Relaxed structures: In2Ge2O7

Biaxial strain was applied to In2Ge2O7 in the (100) plane. Positive strain is tensile. The atoms and the rest of the lattice relaxed, so that the only stress is the imposed one.

In2Ge2O7 (C2/m), relaxed in TM (VASP):
{"group": "C2/m", "cell": {"a": 6.745, "b": 8.821, "c": 4.949, "beta": 102.04}, "sites": [["Ge", "4i", 0.2357, 0, 0.41], ["In", "4g", 0, 0.3051, 0], ["O", "2c", 0, 0, 0.5], ["O", "4i", 0.0897, 0.5, 0.2709], ["O", "8j", 0.2424, 0.1675, 0.2155]]}

In2Ge2O7 (C2/m), relaxed in vdW-DF-cx (SIESTA):
{"group": "C2/m", "cell": {"a": 6.734, "b": 8.888, "c": 4.981, "beta": 101.6}, "sites": [["Ge", "4i", 0.2396, 0, 0.4092], ["In", "4g", 0, 0.3041, 0], ["O", "2c", 0, 0, 0.5], ["O", "4i", 0.0851, 0.5, 0.2697], ["O", "8j", 0.2442, 0.1698, 0.2175]]}

In2Ge2O7 (C2/m), -1.2% biaxial strain in the (100) plane, relaxed in HSE06 (VASP) (doubtful: two programs disagree under PBEsol):
{"group": "C2/m", "cell": {"a": 6.749, "b": 8.74, "c": 4.891, "beta": 102.15}, "sites": [["Ge", "4i", 0.2328, 0, 0.4094], ["In", "4g", 0, 0.3058, 0], ["O", "2c", 0, 0, 0.5], ["O", "4i", 0.0928, 0.5, 0.2723], ["O", "8j", 0.2397, 0.1656, 0.212]]}

In2Ge2O7 (C2/m), -1.2% biaxial strain in the (100) plane, relaxed in PBEsol (GPAW) (doubtful: two programs disagree under PBEsol):
{"group": "C2/m", "cell": {"a": 6.701, "b": 8.798, "c": 4.924, "beta": 101.49}, "sites": [["Ge", "4i", 0.2393, 0, 0.4086], ["In", "4g", 0, 0.3046, 0], ["O", "2c", 0, 0, 0.5], ["O", "4i", 0.0847, 0.5, 0.2699], ["O", "8j", 0.2426, 0.1696, 0.2141]]}

In2Ge2O7 (C2/m), -1.2% biaxial strain in the (100) plane, relaxed in r2SCAN (VASP) (doubtful: two programs disagree under PBEsol):
{"group": "C2/m", "cell": {"a": 6.773, "b": 8.735, "c": 4.895, "beta": 101.95}, "sites": [["Ge", "4i", 0.2338, 0, 0.4109], ["In", "4g", 0, 0.3047, 0], ["O", "2c", 0, 0, 0.5], ["O", "4i", 0.0922, 0.5, 0.2705], ["O", "8j", 0.2412, 0.167, 0.2143]]}

In2Ge2O7 (C2/m), -1.2% biaxial strain in the (100) plane, relaxed in vdW-DF-cx (SIESTA):
{"group": "C2/m", "cell": {"a": 6.802, "b": 8.781, "c": 4.922, "beta": 101.14}, "sites": [["Ge", "4i", 0.2393, 0, 0.4132], ["In", "4g", 0, 0.3015, 0], ["O", "2c", 0, 0, 0.5], ["O", "4i", 0.087, 0.5, 0.2668], ["O", "8j", 0.2455, 0.1713, 0.2202]]}

In2Ge2O7 (C2/m), -2.4% biaxial strain in the (100) plane, relaxed in HSE06 (VASP) (doubtful: two programs disagree under PBEsol):
{"group": "C2/m", "cell": {"a": 6.813, "b": 8.634, "c": 4.831, "beta": 101.61}, "sites": [["Ge", "4i", 0.2327, 0, 0.4135], ["In", "4g", 0, 0.3034, 0], ["O", "2c", 0, 0, 0.5], ["O", "4i", 0.0939, 0.5, 0.2696], ["O", "8j", 0.241, 0.1672, 0.2148]]}

In2Ge2O7 (C2/m), -2.4% biaxial strain in the (100) plane, relaxed in PBEsol (GPAW) (doubtful: two programs disagree under PBEsol):
{"group": "C2/m", "cell": {"a": 6.773, "b": 8.692, "c": 4.864, "beta": 101.0}, "sites": [["Ge", "4i", 0.2389, 0, 0.4129], ["In", "4g", 0, 0.3019, 0], ["O", "2c", 0, 0, 0.5], ["O", "4i", 0.0863, 0.5, 0.2669], ["O", "8j", 0.244, 0.1712, 0.2171]]}

In2Ge2O7 (C2/m), -2.4% biaxial strain in the (100) plane, relaxed in r2SCAN (VASP) (doubtful: two programs disagree under PBEsol):
{"group": "C2/m", "cell": {"a": 6.837, "b": 8.629, "c": 4.835, "beta": 101.39}, "sites": [["Ge", "4i", 0.2338, 0, 0.415], ["In", "4g", 0, 0.3021, 0], ["O", "2c", 0, 0, 0.5], ["O", "4i", 0.0934, 0.5, 0.2678], ["O", "8j", 0.2425, 0.1686, 0.2171]]}

In2Ge2O7 (C2/m), -2.4% biaxial strain in the (100) plane, relaxed in TM (VASP):
{"group": "C2/m", "cell": {"a": 6.868, "b": 8.609, "c": 4.83, "beta": 101.13}, "sites": [["Ge", "4i", 0.2346, 0, 0.4124], ["In", "4g", 0, 0.301, 0], ["O", "2c", 0, 0, 0.5], ["O", "4i", 0.0929, 0.5, 0.2683], ["O", "8j", 0.2447, 0.1711, 0.2192]]}

In2Ge2O7 (C2/m), -2.4% biaxial strain in the (100) plane, relaxed in vdW-DF-cx (SIESTA):
{"group": "C2/m", "cell": {"a": 6.867, "b": 8.674, "c": 4.862, "beta": 100.57}, "sites": [["Ge", "4i", 0.2392, 0, 0.4175], ["In", "4g", 0, 0.2986, 0], ["O", "2c", 0, 0, 0.5], ["O", "4i", 0.0884, 0.5, 0.264], ["O", "8j", 0.2466, 0.1728, 0.2228]]}

In2Ge2O7 (C2/m), -3.6% biaxial strain in the (100) plane, relaxed in HSE06 (VASP) (doubtful: two programs disagree under PBEsol):
{"group": "C2/m", "cell": {"a": 6.873, "b": 8.528, "c": 4.772, "beta": 101.01}, "sites": [["Ge", "4i", 0.2329, 0, 0.4177], ["In", "4g", 0, 0.3007, 0], ["O", "2c", 0, 0, 0.5], ["O", "4i", 0.0948, 0.5, 0.267], ["O", "8j", 0.2421, 0.1688, 0.2174]]}

In2Ge2O7 (C2/m), -3.6% biaxial strain in the (100) plane, relaxed in PBEsol (GPAW) (doubtful: two programs disagree under PBEsol):
{"group": "C2/m", "cell": {"a": 6.84, "b": 8.585, "c": 4.804, "beta": 100.45}, "sites": [["Ge", "4i", 0.2387, 0, 0.4173], ["In", "4g", 0, 0.2991, 0], ["O", "2c", 0, 0, 0.5], ["O", "4i", 0.0877, 0.5, 0.2639], ["O", "8j", 0.2451, 0.1729, 0.2199]]}

In2Ge2O7 (C2/m), -3.6% biaxial strain in the (100) plane, relaxed in r2SCAN (VASP) (doubtful: two programs disagree under PBEsol):
{"group": "C2/m", "cell": {"a": 6.897, "b": 8.523, "c": 4.776, "beta": 100.75}, "sites": [["Ge", "4i", 0.2341, 0, 0.4193], ["In", "4g", 0, 0.2994, 0], ["O", "2c", 0, 0, 0.5], ["O", "4i", 0.0943, 0.5, 0.2651], ["O", "8j", 0.2437, 0.1702, 0.2198]]}

In2Ge2O7 (C2/m), -3.6% biaxial strain in the (100) plane, relaxed in vdW-DF-cx (SIESTA):
{"group": "C2/m", "cell": {"a": 6.927, "b": 8.568, "c": 4.802, "beta": 99.99}, "sites": [["Ge", "4i", 0.2393, 0, 0.4218], ["In", "4g", 0, 0.2958, 0], ["O", "2c", 0, 0, 0.5], ["O", "4i", 0.0894, 0.5, 0.2611], ["O", "8j", 0.2476, 0.1743, 0.2253]]}

In2Ge2O7 (C2/m), -3.6% biaxial strain in the (100) plane, other dimensions held, relaxed in HSE06 (VASP) (doubtful: two programs disagree under PBEsol):
{"group": "C2/m", "cell": {"a": 6.671, "b": 8.528, "c": 4.772, "beta": 102.19}, "sites": [["Ge", "4i", 0.2357, 0, 0.4132], ["In", "4g", 0, 0.3017, 0], ["O", "2c", 0, 0, 0.5], ["O", "4i", 0.0896, 0.5, 0.2668], ["O", "8j", 0.2442, 0.1699, 0.2198]]}

In2Ge2O7 (C2/m), -3.6% biaxial strain in the (100) plane, other dimensions held, relaxed in PBEsol (GPAW) (doubtful: two programs disagree under PBEsol):
{"group": "C2/m", "cell": {"a": 6.612, "b": 8.585, "c": 4.804, "beta": 101.38}, "sites": [["Ge", "4i", 0.243, 0, 0.4124], ["In", "4g", 0, 0.2998, 0], ["O", "2c", 0, 0, 0.5], ["O", "4i", 0.0811, 0.5, 0.2637], ["O", "8j", 0.2474, 0.1751, 0.2246]]}

In2Ge2O7 (C2/m), -3.6% biaxial strain in the (100) plane, other dimensions held, relaxed in r2SCAN (VASP) (doubtful: two programs disagree under PBEsol):
{"group": "C2/m", "cell": {"a": 6.696, "b": 8.523, "c": 4.776, "beta": 102.02}, "sites": [["Ge", "4i", 0.2368, 0, 0.4147], ["In", "4g", 0, 0.3003, 0], ["O", "2c", 0, 0, 0.5], ["O", "4i", 0.0892, 0.5, 0.2648], ["O", "8j", 0.2459, 0.1715, 0.2226]]}

In2Ge2O7 (C2/m), -3.6% biaxial strain in the (100) plane, other dimensions held, relaxed in TM (VASP):
{"group": "C2/m", "cell": {"a": 6.735, "b": 8.503, "c": 4.771, "beta": 101.63}, "sites": [["Ge", "4i", 0.2358, 0, 0.4126], ["In", "4g", 0, 0.2993, 0], ["O", "2c", 0, 0, 0.5], ["O", "4i", 0.0901, 0.5, 0.2654], ["O", "8j", 0.2478, 0.174, 0.2253]]}

In2Ge2O7 (C2/m), -3.6% biaxial strain in the (100) plane, other dimensions held, relaxed in vdW-DF-cx (SIESTA):
{"group": "C2/m", "cell": {"a": 6.725, "b": 8.568, "c": 4.802, "beta": 101.17}, "sites": [["Ge", "4i", 0.2421, 0, 0.4167], ["In", "4g", 0, 0.2966, 0], ["O", "2c", 0, 0, 0.5], ["O", "4i", 0.0845, 0.5, 0.2609], ["O", "8j", 0.2499, 0.3239, 0.7706]]}
